Relaxed structures: HfZrSe3Te

Sheets with different numbers of (100) layers were taken from layered HfZrSe3Te, stacked as in the bulk. Indices refer to the conventional cell of the ordered crystal (Pm). Each sheet stands free in vacuum, and its atoms and in-plane lattice relaxed.

HfZrSe3Te (Pm), relaxed in PBE+D3(BJ) (VASP):
{"group": "Pm", "cell": {"a": 6.261, "b": 3.748, "c": 6.527, "beta": 90.07}, "sites": [["Hf", "1a", 0.0063, 0, 0.9942], ["Se", "1a", 0.2634, 0, 0.671], ["Se", "1b", 0.2539, 0.5, 0.1647], ["Se", "1b", 0.7528, 0.5, 0.8349], ["Te", "1a", 0.7103, 0, 0.3313], ["Zr", "1b", 0.0132, 0.5, 0.5039]]}

A sheet of HfZrSe3Te (Pm), 1 layer, relaxed in PBE+D3(BJ) (VASP):
6
Lattice="6.5561 0 0 0 3.7669 0 0 0 16.4628" pbc="T T F"
Se 4.385 0 6.519
Se 1.09 1.883 6.553
Hf 6.524 0 8.095
Zr 3.299 1.883 8.072
Se 5.482 1.883 9.671
Te 2.167 0 9.985

A sheet of HfZrSe3Te (Pm), 2 layers, relaxed in PBE+D3(BJ) (VASP):
12
Lattice="6.5387 0 0 0 3.758 0 0 0 22.7242" pbc="T T F"
Se 4.379 0 6.496
Se 1.08 1.879 6.54
Hf 6.502 0 8.087
Zr 3.291 1.879 8.057
Se 5.464 1.879 9.676
Te 2.165 0 9.951
Se 4.387 0 12.783
Se 1.089 1.879 12.832
Zr 3.301 1.879 14.34
Hf 6.513 0 14.379
Se 5.473 1.879 15.955
Te 2.173 0 16.26
